Relaxed structures: Al4N3F3

Biaxial strain was applied to Al4N3F3 in the (001) plane. Positive strain is tensile. Indices refer to the conventional cell of the ordered crystal (C2). The atoms and the rest of the lattice relaxed, so that the only stress is the imposed one.

Al4N3F3 (C2), relaxed in r2SCAN (VASP):
{"group": "C2", "cell": {"a": 9.355, "b": 4.583, "c": 5.208, "beta": 120.4}, "sites": [["Al", "4c", 0.0733, 0.2681, 0.7856], ["Al", "4c", 0.1496, 0.7819, 0.3333], ["F", "2b", 0, 0.9381, 0.5], ["F", "4c", 0.2047, 0.551, 0.0563], ["N", "2a", 0, 0.0133, 0], ["N", "4c", 0.138, 0.4234, 0.4891]]}

Al4N3F3 (C2), -2% biaxial strain in the (001) plane, relaxed in PBE (GPAW):
{"group": "C2", "cell": {"a": 9.287, "b": 4.543, "c": 5.263, "beta": 119.15}, "sites": [["Al", "4c", 0.0724, 0.2702, 0.7828], ["Al", "4c", 0.1482, 0.7841, 0.3321], ["F", "2b", 0, 0.9298, 0.5], ["F", "4c", 0.2033, 0.5526, 0.056], ["N", "2a", 0, 0.0157, 0], ["N", "4c", 0.1387, 0.4205, 0.4912]]}

Al4N3F3 (C2), -2% biaxial strain in the (001) plane, relaxed in r2SCAN (VASP):
{"group": "C2", "cell": {"a": 9.168, "b": 4.492, "c": 5.207, "beta": 119.26}, "sites": [["Al", "4c", 0.0745, 0.2696, 0.7839], ["Al", "4c", 0.1475, 0.7848, 0.333], ["F", "2b", 0, 0.9309, 0.5], ["F", "4c", 0.2049, 0.5521, 0.0561], ["N", "2a", 0, 0.015, 0], ["N", "4c", 0.1385, 0.4205, 0.4896]]}

Al4N3F3 (C2), -1% biaxial strain in the (001) plane, relaxed in PBE (GPAW):
{"group": "C2", "cell": {"a": 9.382, "b": 4.59, "c": 5.261, "beta": 119.71}, "sites": [["Al", "4c", 0.0718, 0.2695, 0.7836], ["Al", "4c", 0.1492, 0.7827, 0.3325], ["F", "2b", 0, 0.933, 0.5], ["F", "4c", 0.203, 0.552, 0.0561], ["N", "2a", 0, 0.0149, 0], ["N", "4c", 0.1385, 0.4218, 0.4912]]}

Al4N3F3 (C2), -1% biaxial strain in the (001) plane, relaxed in r2SCAN (VASP):
{"group": "C2", "cell": {"a": 9.261, "b": 4.538, "c": 5.207, "beta": 119.82}, "sites": [["Al", "4c", 0.074, 0.2689, 0.7848], ["Al", "4c", 0.1485, 0.7834, 0.3333], ["F", "2b", 0, 0.9342, 0.5], ["F", "4c", 0.2049, 0.5516, 0.0562], ["N", "2a", 0, 0.0142, 0], ["N", "4c", 0.1382, 0.4219, 0.4895]]}

Al4N3F3 (C2), +1% biaxial strain in the (001) plane, relaxed in PBE (GPAW):
{"group": "C2", "cell": {"a": 9.572, "b": 4.683, "c": 5.265, "beta": 120.87}, "sites": [["Al", "4c", 0.07, 0.2682, 0.7852], ["Al", "4c", 0.1515, 0.7796, 0.3324], ["F", "2b", 0, 0.9413, 0.5], ["F", "4c", 0.2021, 0.5501, 0.0561], ["N", "2a", 0, 0.013, 0], ["N", "4c", 0.1381, 0.4249, 0.4907]]}

Al4N3F3 (C2), +1% biaxial strain in the (001) plane, relaxed in r2SCAN (VASP):
{"group": "C2", "cell": {"a": 9.448, "b": 4.63, "c": 5.212, "beta": 121.0}, "sites": [["Al", "4c", 0.0724, 0.2672, 0.7863], ["Al", "4c", 0.1509, 0.7801, 0.3328], ["F", "2b", 0, 0.9427, 0.5], ["F", "4c", 0.2044, 0.5502, 0.0563], ["N", "2a", 0, 0.0122, 0], ["N", "4c", 0.1377, 0.425, 0.4886]]}

Al4N3F3 (C2), +2% biaxial strain in the (001) plane, relaxed in PBE (GPAW):
{"group": "C2", "cell": {"a": 9.666, "b": 4.729, "c": 5.272, "beta": 121.45}, "sites": [["Al", "4c", 0.0684, 0.2675, 0.7858], ["Al", "4c", 0.1529, 0.7777, 0.3314], ["F", "2b", 0, 0.9467, 0.5], ["F", "4c", 0.2009, 0.5487, 0.0558], ["N", "2a", 0, 0.0119, 0], ["N", "4c", 0.138, 0.4268, 0.4903]]}

Al4N3F3 (C2), +2% biaxial strain in the (001) plane, relaxed in r2SCAN (VASP):
{"group": "C2", "cell": {"a": 9.542, "b": 4.675, "c": 5.219, "beta": 121.59}, "sites": [["Al", "4c", 0.0709, 0.2663, 0.7869], ["Al", "4c", 0.1525, 0.778, 0.3316], ["F", "2b", 0, 0.9485, 0.5], ["F", "4c", 0.2036, 0.549, 0.0561], ["N", "2a", 0, 0.011, 0], ["N", "4c", 0.1375, 0.4269, 0.4879]]}

Al4N3F3 (C2), +2% biaxial strain in the (001) plane, other dimensions held, relaxed in PBE (GPAW):
{"group": "C2", "cell": {"a": 9.666, "b": 4.729, "c": 5.289, "beta": 120.78}, "sites": [["Al", "4c", 0.0662, 0.2693, 0.7828], ["Al", "4c", 0.153, 0.7774, 0.3295], ["F", "2b", 0, 0.9473, 0.5], ["F", "4c", 0.1977, 0.5469, 0.0544], ["N", "2a", 0, 0.0124, 0], ["N", "4c", 0.1389, 0.4266, 0.493]]}

Al4N3F3 (C2), +2% biaxial strain in the (001) plane, other dimensions held, relaxed in r2SCAN (VASP):
{"group": "C2", "cell": {"a": 9.542, "b": 4.675, "c": 5.236, "beta": 120.91}, "sites": [["Al", "4c", 0.0688, 0.2682, 0.7839], ["Al", "4c", 0.1526, 0.7775, 0.3294], ["F", "2b", 0, 0.9492, 0.5], ["F", "4c", 0.2004, 0.5472, 0.055], ["N", "2a", 0, 0.0116, 0], ["N", "4c", 0.1384, 0.4268, 0.4907]]}
